Relaxed structures: Y5Zn2Bi

In Y5Zn2Bi, one Y atom in 20 (14-fold site) was replaced by Zr or Er. All runs used one cell of 32 atoms, in which the atoms and the lattice relaxed.

Zr substituting for Y (14-fold site) in Y5Zn2Bi (I4/mcm), 1 in 20, relaxed in r2SCAN:
{"group": "P4/m", "cell": {"a": 8.129, "c": 12.844}, "sites": [["Bi", "2g", 0, 0, 0.2458], ["Bi", "2h", 0.5, 0.5, 0.2493], ["Y", "1b", 0, 0, 0.5], ["Y", "1c", 0.5, 0.5, 0], ["Y", "1d", 0.5, 0.5, 0.5], ["Y", "8l", 0.1511, 0.3447, 0.1386], ["Y", "8l", 0.1546, 0.6542, 0.357], ["Zn", "4j", 0.1401, 0.6477, 0], ["Zn", "4k", 0.1378, 0.3619, 0.5], ["Zr", "1a", 0, 0, 0]]}

Zr substituting for Y (14-fold site) in Y5Zn2Bi (I4/mcm), 1 in 20, relaxed in PBEsol:
{"group": "P4/m", "cell": {"a": 8.04, "c": 12.62}, "sites": [["Bi", "2g", 0, 0, 0.2458], ["Bi", "2h", 0.5, 0.5, 0.2493], ["Y", "1b", 0, 0, 0.5], ["Y", "1c", 0.5, 0.5, 0], ["Y", "1d", 0.5, 0.5, 0.5], ["Y", "8l", 0.1513, 0.3448, 0.1399], ["Y", "8l", 0.1541, 0.6538, 0.3566], ["Zn", "4j", 0.139, 0.6476, 0], ["Zn", "4k", 0.1386, 0.3614, 0.5], ["Zr", "1a", 0, 0, 0]]}
